Relaxed structures: Ag2ZnAlTe4

The Al and Ag atoms of Ag2ZnAlTe4 were arranged in different patterns on the sites that they share. All patterns used one cell of 16 atoms with 6 of these sites, and the atoms and the lattice relaxed.

Ag2ZnAlTe4 (C2), relaxed in r2SCAN:
{"group": "C2", "cell": {"a": 8.927, "b": 12.15, "c": 6.313, "beta": 134.99}, "sites": [["Ag", "2a", 0, 0, 0], ["Ag", "2b", 0, 0.75, 0.5], ["Al", "2b", 0, 0.25, 0.5], ["Te", "4c", 0.2329, 0.375, 0.4839], ["Te", "4c", 0.2489, 0.125, 0.9818], ["Zn", "2a", 0, 0.5, 0]]}

Ag2ZnAlTe4 (C2), relaxed in PBEsol:
{"group": "C2", "cell": {"a": 8.79, "b": 12.153, "c": 6.217, "beta": 134.98}, "sites": [["Ag", "2a", 0, 0, 0], ["Ag", "2b", 0, 0.25, 0.5], ["Al", "2b", 0, 0.7501, 0.5], ["Te", "4c", 0.2374, 0.6244, 0.4871], ["Te", "4c", 0.2495, 0.3755, 0.012], ["Zn", "2a", 0, 0.5001, 0]]}

Ag2ZnAlTe4 (Fmm2), relaxed in r2SCAN:
{"group": "Fmm2", "cell": {"a": 8.539, "b": 8.539, "c": 13.257}, "sites": [["Ag", "8b", 0.25, 0.25, 0.25], ["Al", "4a", 0, 0, 0.9999], ["Te", "8c", 0, 0.249, 0.1175], ["Te", "8d", 0.2492, 0, 0.8825], ["Zn", "4a", 0, 0, 0.5]]}

Ag2ZnAlTe4 (Fmm2), relaxed in PBEsol:
{"group": "Fmm2", "cell": {"a": 8.478, "b": 8.49, "c": 13.032}, "sites": [["Ag", "8b", 0.25, 0.25, 0.2501], ["Al", "4a", 0, 0, 0.9999], ["Te", "8c", 0, 0.2497, 0.6193], ["Te", "8d", 0.2495, 0, 0.3806], ["Zn", "4a", 0, 0, 0.5001]]}

Ag2ZnAlTe4 (Aem2), relaxed in PBEsol:
{"group": "Aem2", "cell": {"a": 8.791, "b": 8.597, "c": 12.439}, "sites": [["Ag", "4a", 0, 0, 0.4939], ["Ag", "4c", 0.2602, 0.25, 0.7513], ["Al", "4b", 0.5, 0, 0.0107], ["Te", "4c", 0.0023, 0.25, 0.3639], ["Te", "4c", 0.4895, 0.25, 0.3814], ["Te", "8d", 0.2511, 0.0062, 0.1244], ["Zn", "4c", 0.2477, 0.25, 0.25]]}

Ag2ZnAlTe4 (Ama2), relaxed in PBEsol:
{"group": "Ama2", "cell": {"a": 8.671, "b": 8.826, "c": 12.31}, "sites": [["Ag", "4a", 0, 0, 0.0022], ["Ag", "4b", 0.25, 0.2488, 0.7507], ["Al", "4a", 0, 0, 0.4932], ["Te", "4b", 0.25, 0.4879, 0.1249], ["Te", "4b", 0.25, 0.499, 0.6276], ["Te", "8c", 0.0072, 0.2478, 0.3756], ["Zn", "4b", 0.25, 0.2329, 0.25]]}
